Relaxed structures: Cd4ZnSeTe4

The amount of Al in Cd4ZnSeTe4 was varied, by putting it in place of one Cd atom (site 3 of 4) in cells of 30, 20 and 10 atoms. In each cell the atoms and the lattice relaxed.

Al substituting for Cd (site 3 of 4) in Cd4ZnSeTe4 (Cm), 8.33% Al, relaxed in r2SCAN:
30
Lattice="7.4366 6.7894 0.0123 -7.4366 6.7894 -0.0123 -5.3926 0 9.6372" pbc="T T T"
Te 0.627 2.243 1.443
Te 0.627 6.809 1.443
Te 0.67 11.316 1.46
Cd -4.009 4.526 2.176
Cd 3.369 6.77 2.189
Cd -4.068 9.072 2.177
Se -3.404 2.249 3.484
Se -3.404 6.804 3.484
Se -3.471 11.316 3.533
Cd -0.776 2.223 3.909
Cd -0.776 6.829 3.909
Cd -0.816 11.316 3.878
Te -7.245 6.758 5.303
Te 0.191 9.084 5.316
Te 0.066 4.526 5.416
Zn -4.598 2.237 5.625
Zn -4.598 6.815 5.625
Zn -4.655 11.316 5.696
Te -3.932 4.526 7.007
Te 3.356 6.791 7.011
Te -4.08 9.051 6.999
Al -1.345 4.526 7.683
Cd -8.77 6.787 7.68
Cd -1.333 9.055 7.692
Te -8.133 4.526 9.244
Te -0.788 6.653 9.164
Te -8.225 9.189 9.152
Cd -5.32 4.526 9.529
Cd 2.063 6.755 9.527
Cd -5.374 9.087 9.515

Al substituting for Cd (site 3 of 4) in Cd4ZnSeTe4 (Cm), 8.33% Al, relaxed in PBEsol:
30
Lattice="7.367 6.7266 0.0128 -7.367 6.7266 -0.0128 -5.3414 0 9.5404" pbc="T T T"
Te 0.623 2.224 1.428
Te 0.623 6.745 1.428
Te 0.667 11.211 1.449
Cd -3.969 4.484 2.144
Cd 3.335 6.707 2.164
Cd -4.032 8.988 2.151
Se -3.371 2.227 3.44
Se -3.371 6.741 3.44
Se -3.434 11.211 3.49
Cd -0.806 11.211 3.841
Cd -0.768 2.206 3.87
Cd -0.768 6.763 3.87
Te -7.184 6.697 5.249
Te 0.073 4.484 5.349
Te 0.183 8.998 5.262
Zn -4.559 2.219 5.57
Zn -4.559 6.75 5.57
Zn -4.611 11.211 5.642
Te -3.911 4.484 6.93
Te 3.325 6.729 6.945
Te -4.042 8.966 6.932
Al -1.331 4.484 7.612
Cd -8.69 6.724 7.605
Cd -1.323 8.971 7.618
Te -8.05 4.484 9.148
Te -0.774 6.609 9.088
Te -8.141 9.086 9.076
Cd -5.264 4.484 9.43
Cd 2.046 6.693 9.435
Cd -5.321 9.002 9.423

Al substituting for Cd (site 3 of 4) in Cd4ZnSeTe4 (Cm), 12.5% Al, relaxed in r2SCAN:
20
Lattice="7.4275 -2.2677 0.0143 0.0029 -9.0609 0.0311 -2.033 -2.2314 -9.6411" pbc="T T T"
Te -1.44 -9.044 -8.184
Te -1.365 -4.472 -8.166
Cd 1.323 -9.042 -7.451
Cd 1.381 -4.532 -7.431
Se 1.947 -11.304 -6.095
Se 1.983 -6.79 -6.118
Cd 4.589 -11.293 -5.694
Cd 4.608 -6.795 -5.727
Te 5.589 -9.029 -4.304
Te 5.486 -4.52 -4.206
Zn 0.802 -6.803 -3.977
Zn 0.786 -2.238 -3.956
Te 1.322 -9.041 -2.607
Te 1.448 -4.52 -2.595
Cd 4.069 -9.056 -1.932
Al 4.059 -4.527 -1.943
Te 4.632 -6.666 -0.459
Te 4.597 -2.376 -0.467
Cd 0.013 -9.091 -0.108
Cd 0.054 -4.506 -0.073

Al substituting for Cd (site 3 of 4) in Cd4ZnSeTe4 (Cm), 12.5% Al, relaxed in PBEsol:
20
Lattice="7.3656 -2.2505 0.0188 0.0071 -8.9784 0.0376 -2.0187 -2.2029 -9.5352" pbc="T T T"
Te -1.417 -8.955 -8.084
Te -1.355 -4.424 -8.074
Cd 1.315 -8.957 -7.369
Cd 1.362 -4.488 -7.355
Se 1.967 -6.722 -6.054
Se 1.938 -11.197 -6.032
Cd 4.567 -6.731 -5.652
Cd 4.553 -11.194 -5.62
Te 5.536 -8.947 -4.25
Te 5.442 -4.475 -4.165
Zn 0.79 -6.732 -3.924
Zn 0.77 -2.218 -3.916
Te 1.313 -8.956 -2.575
Te 1.421 -4.472 -2.567
Cd 4.032 -8.973 -1.899
Al 4.023 -4.49 -1.906
Te 4.611 -6.626 -0.431
Te 4.571 -2.336 -0.446
Cd 0.023 -9.007 -0.098
Cd 0.063 -4.471 -0.067

Al substituting for Cd (site 3 of 4) in Cd4ZnSeTe4 (Cm), 25% Al, relaxed in r2SCAN:
10
Lattice="0 -4.6089 0 7.3658 2.3045 -0.0115 1.994 -2.3045 9.5105" pbc="T T T"
Te 0.585 -2.304 1.423
Cd 3.349 -2.304 2.136
Se 3.934 0 3.417
Cd 6.551 0 3.882
Te 7.484 -2.304 5.342
Zn 2.835 -4.609 5.602
Te 3.447 -2.304 6.926
Al 6.046 -2.304 7.596
Te 6.527 -4.609 8.903
Cd 2.011 -2.304 9.409

Al substituting for Cd (site 3 of 4) in Cd4ZnSeTe4 (Cm), 25% Al, relaxed in PBEsol:
10
Lattice="0 -4.565 0 7.3126 2.2825 -0.0133 1.9772 -2.2825 9.4098" pbc="T T T"
Te 0.583 -2.283 1.41
Cd 3.316 -2.283 2.107
Se 3.912 0 3.366
Cd 6.504 0 3.844
Te 7.433 -2.283 5.274
Zn 2.811 -4.565 5.539
Te 3.405 -2.283 6.848
Al 5.997 -2.283 7.518
Te 6.488 -4.565 8.835
Cd 1.999 -2.283 9.308
